Relaxed structures: Ga3AsSb2

A uniaxial stress strained Ga3AsSb2 along [001]. Positive strain is tensile. The atoms and the rest of the lattice relaxed, so that the only stress is the imposed one.

Ga3AsSb2 (I-4m2), -2.4% uniaxial strain along [001], relaxed in PBEsol (VASP):
{"group": "I-4m2", "cell": {"a": 4.261, "c": 17.408}, "sites": [["As", "2d", 0, 0.5, 0.75], ["Ga", "2a", 0, 0, 0], ["Ga", "4e", 0, 0, 0.3256], ["Sb", "4f", 0, 0.5, 0.0872]]}

Ga3AsSb2 (I-4m2), -2.4% uniaxial strain along [001], relaxed in r2SCAN (VASP):
{"group": "I-4m2", "cell": {"a": 4.268, "c": 17.464}, "sites": [["As", "2d", 0, 0.5, 0.75], ["Ga", "2a", 0, 0, 0], ["Ga", "4e", 0, 0, 0.3256], ["Sb", "4f", 0, 0.5, 0.0872]]}

Ga3AsSb2 (I-4m2), -1.2% uniaxial strain along [001], relaxed in PBEsol (VASP):
{"group": "I-4m2", "cell": {"a": 4.244, "c": 17.622}, "sites": [["As", "2d", 0, 0.5, 0.75], ["Ga", "2a", 0, 0, 0], ["Ga", "4e", 0, 0, 0.3257], ["Sb", "4f", 0, 0.5, 0.0871]]}

Ga3AsSb2 (I-4m2), -1.2% uniaxial strain along [001], relaxed in r2SCAN (VASP):
{"group": "I-4m2", "cell": {"a": 4.252, "c": 17.679}, "sites": [["As", "2d", 0, 0.5, 0.75], ["Ga", "2a", 0, 0, 0], ["Ga", "4e", 0, 0, 0.3258], ["Sb", "4f", 0, 0.5, 0.0871]]}

Ga3AsSb2 (I-4m2), +1.2% uniaxial strain along [001], relaxed in PBEsol (VASP):
{"group": "I-4m2", "cell": {"a": 4.211, "c": 18.05}, "sites": [["As", "2d", 0, 0.5, 0.75], ["Ga", "2a", 0, 0, 0], ["Ga", "4e", 0, 0, 0.3258], ["Sb", "4f", 0, 0.5, 0.087]]}

Ga3AsSb2 (I-4m2), +1.2% uniaxial strain along [001], relaxed in r2SCAN (VASP):
{"group": "I-4m2", "cell": {"a": 4.221, "c": 18.108}, "sites": [["As", "2d", 0, 0.5, 0.75], ["Ga", "2a", 0, 0, 0], ["Ga", "4e", 0, 0, 0.3259], ["Sb", "4f", 0, 0.5, 0.087]]}

Ga3AsSb2 (I-4m2), +2.4% uniaxial strain along [001], relaxed in PBEsol (VASP):
{"group": "I-4m2", "cell": {"a": 4.196, "c": 18.264}, "sites": [["As", "2d", 0, 0.5, 0.75], ["Ga", "2a", 0, 0, 0], ["Ga", "4e", 0, 0, 0.3259], ["Sb", "4f", 0, 0.5, 0.0869]]}

Ga3AsSb2 (I-4m2), +2.4% uniaxial strain along [001], relaxed in PBE (GPAW):
{"group": "I-4m2", "cell": {"a": 4.267, "c": 18.572}, "sites": [["As", "2d", 0, 0.5, 0.75], ["Ga", "2a", 0, 0, 0], ["Ga", "4e", 0, 0, 0.3264], ["Sb", "4f", 0, 0.5, 0.0867]]}

Ga3AsSb2 (I-4m2), +2.4% uniaxial strain along [001], relaxed in r2SCAN (VASP):
{"group": "I-4m2", "cell": {"a": 4.206, "c": 18.323}, "sites": [["As", "2d", 0, 0.5, 0.75], ["Ga", "2a", 0, 0, 0], ["Ga", "4e", 0, 0, 0.326], ["Sb", "4f", 0, 0.5, 0.0869]]}

Ga3AsSb2 (I-4m2), +2.4% uniaxial strain along [001], other dimensions held, relaxed in PBEsol (VASP):
{"group": "I-4m2", "cell": {"a": 4.227, "c": 18.264}, "sites": [["As", "2d", 0, 0.5, 0.75], ["Ga", "2a", 0, 0, 0], ["Ga", "4e", 0, 0, 0.3259], ["Sb", "4f", 0, 0.5, 0.0869]]}

Ga3AsSb2 (I-4m2), +2.4% uniaxial strain along [001], other dimensions held, relaxed in r2SCAN (VASP):
{"group": "I-4m2", "cell": {"a": 4.235, "c": 18.323}, "sites": [["As", "2d", 0, 0.5, 0.75], ["Ga", "2a", 0, 0, 0], ["Ga", "4e", 0, 0, 0.326], ["Sb", "4f", 0, 0.5, 0.0869]]}
